Relaxed structures: ScCu2In

In ScCu2In, every Sc atom was replaced by Y or Lu. Each began in the structure of ScCu2In, and the atoms and the lattice relaxed within its symmetry.

YCu2In (Fm-3m), relaxed in PBE (VASP):
{"group": "Fm-3m", "cell": {"a": 6.656}, "sites": [["Cu", "8c", 0.25, 0.25, 0.25], ["In", "4a", 0, 0, 0], ["Y", "4b", 0, 0, 0.5]]}

LuCu2In (Fm-3m), relaxed in PBE (VASP):
{"group": "Fm-3m", "cell": {"a": 6.574}, "sites": [["Cu", "8c", 0.25, 0.25, 0.25], ["In", "4a", 0, 0, 0], ["Lu", "4b", 0, 0, 0.5]]}

YCu2In (Fm-3m), held on the lattice of ScCu2In, relaxed in PBE (VASP):
{"group": "Fm-3m", "cell": {"a": 6.43}, "sites": [["Cu", "8c", 0.25, 0.25, 0.25], ["In", "4a", 0, 0, 0], ["Y", "4b", 0, 0, 0.5]]}
